Relaxed structures: In2GaN3

Films of In2GaN3 with (100) faces were cut to different thicknesses. Each has the bulk's composition, and bare surfaces. Indices refer to the conventional cell of the ordered crystal (Cmc21). The in-plane lattice was held at the bulk's, and all atoms relaxed.

In2GaN3 (Cmc21), relaxed in PBE (VASP):
{"group": "Cmc2_1", "cell": {"a": 10.392, "b": 5.994, "c": 5.581}, "sites": [["Ga", "4a", 0, 0.34, 0.9979], ["In", "8b", 0.163, 0.1711, 0.4972], ["N", "4a", 0, 0.3585, 0.3538], ["N", "8b", 0.1548, 0.1786, 0.8894]]}

The (100) surface of In2GaN3 (Cmc21), 5.2 Å film, relaxed in PBE (VASP):
12
Lattice="5.9937 0 0 0 5.581 0 0 0 16.3871" pbc="T T F"
N 4.103 0.641 6.513
N 1.891 3.432 6.513
In 3.891 2.727 6.624
In 2.103 5.517 6.624
Ga 5.02 0.073 8.194
N 0.848 0.864 8.194
Ga 0.974 2.864 8.194
N 5.145 3.655 8.194
In 3.891 2.727 9.763
In 2.103 5.517 9.763
N 4.103 0.641 9.875
N 1.891 3.432 9.875

The (100) surface of In2GaN3 (Cmc21), 10.4 Å film, relaxed in PBE (VASP):
24
Lattice="5.9937 0 0 0 5.581 0 0 0 21.5832" pbc="T T F"
N 4.092 0.625 6.519
N 1.901 3.415 6.519
In 3.882 2.698 6.673
In 2.112 5.488 6.673
Ga 5.032 0.038 8.13
Ga 0.961 2.829 8.13
N 0.844 0.841 8.17
N 5.15 3.632 8.17
N 4.071 0.638 9.79
N 1.923 3.428 9.79
In 1.965 0.043 9.906
In 4.028 2.834 9.906
In 4.962 0.043 11.678
In 1.031 2.834 11.678
N 1.074 0.638 11.793
N 4.92 3.428 11.793
N 3.841 0.841 13.413
N 2.153 3.632 13.413
Ga 2.035 0.038 13.453
Ga 3.958 2.829 13.453
In 0.885 2.698 14.91
In 5.109 5.488 14.91
N 1.096 0.625 15.064
N 4.898 3.415 15.064

The (100) surface of In2GaN3 (Cmc21), 15.6 Å film, relaxed in PBE (VASP):
36
Lattice="5.9937 0 0 0 5.581 0 0 0 26.7792" pbc="T T F"
N 4.093 0.617 6.518
N 1.901 3.407 6.518
In 3.882 2.691 6.67
In 2.111 5.481 6.67
Ga 5.031 0.031 8.132
Ga 0.963 2.822 8.132
N 0.844 0.833 8.17
N 5.15 3.624 8.17
N 4.074 0.628 9.793
N 1.92 3.418 9.793
In 1.969 0.032 9.899
In 4.025 2.822 9.899
In 4.964 0.034 11.691
In 1.029 2.825 11.691
N 1.067 0.635 11.783
N 4.926 3.425 11.783
Ga 2.04 0.027 13.39
N 3.845 0.832 13.39
Ga 3.954 2.817 13.39
N 2.149 3.623 13.39
N 1.067 0.635 14.996
N 4.926 3.425 14.996
In 4.964 0.034 15.089
In 1.029 2.825 15.089
In 1.969 0.032 16.88
In 4.025 2.822 16.88
N 4.074 0.628 16.986
N 1.92 3.418 16.986
Ga 5.031 0.031 18.648
N 0.844 0.833 18.609
Ga 0.963 2.822 18.648
N 5.15 3.624 18.609
In 3.882 2.691 20.109
In 2.111 5.481 20.109
N 4.093 0.617 20.261
N 1.901 3.407 20.261
